TaReS2Se2 (P3m1)

This crystal was derived from WReS2Se2 (P3m1; itself made from WS2 by substitution) by replacing W by Mo, then replacing Mo by Ta.

How was it computed?
PBE+D3(BJ): plane-wave DFT (VASP), gave the structure

Computing times, on virtual CPUs of a shared server
Method | k-points | One run
PBE+D3(BJ) (VASP) | 13×13×3 | 3.5 min on 4 CPUs
One run is the wall time to compute the 6-atom cell from scratch, at fixed geometry with those k-points, plus any analysis of its bands, orbitals and charges, which differs between methods.

A machine-learned potential finds that this structure, once disturbed, distorts and gains at least 24 meV per atom. The density of states is a broadened average over interpolated bands, and can be 20% or more from the value at the Fermi level itself. The formation energy's elemental references include the S8 molecule. The spins were started parallel, and another order may lie lower.

Where are the atoms?
The crystal is trigonal (P3m1). Its primitive cell in extended XYZ format, in Å:
6
Lattice="3.3235 0 0 -1.6618 2.8782 0 0 0 11.9726" pbc="T T T"
S 1.662 0.959 1.356
S 0 1.919 10.516
Se 0 1.919 7.446
Se 1.662 0.959 4.621
Ta 0 1.919 2.889
Re 1.662 0.959 9.09

What does the calculation predict?
Property | PBE+D3(BJ)
Formation energy (eV/atom) | −0.628
Spin moment per atom (μB) | 0.04
Volume per atom (Å³) | 19.09
Density of states at E_F (states/eV per atom) | 0.71

It has no band gap in PBE+D3(BJ), and the states at the Fermi level are mainly Re d and Ta d.